Relaxed structures: Si2GeO6

In Si2GeO6, a fraction x of the Si atoms was replaced by Sn. Every composition used one cell of 9 atoms with 2 of these sites, and the atoms and the lattice relaxed.

Si2GeO6 (C2), relaxed in BLYP+D3 (SIESTA):
{"group": "C2", "cell": {"a": 8.584, "b": 4.833, "c": 5.501, "beta": 90.4}, "sites": [["Ge", "2a", 0, 0.5458, 0], ["O", "4c", 0.0535, 0.3309, 0.7511], ["O", "4c", 0.1508, 0.7684, 0.1059], ["O", "4c", 0.2104, 0.9019, 0.5749], ["Si", "4c", 0.2269, 0.2259, 0.6629]]}

SnSiGeO6 (P1), relaxed in BLYP+D3 (SIESTA):
9
Lattice="5.1929 -0.1881 -0.0498 -2.7046 4.3687 0.0362 0.0018 0.0439 5.8166" pbc="T T T"
O 3.213 2.734 0.654
O 0.411 1.491 1.5
Ge 3.971 1.786 1.98
O 3.114 0.257 2.371
O -1.238 2.909 3.573
Si -0.378 4.307 3.849
O 1.266 1.135 4.219
O 0.715 4.13 5.092
Sn 1.378 2.374 5.777
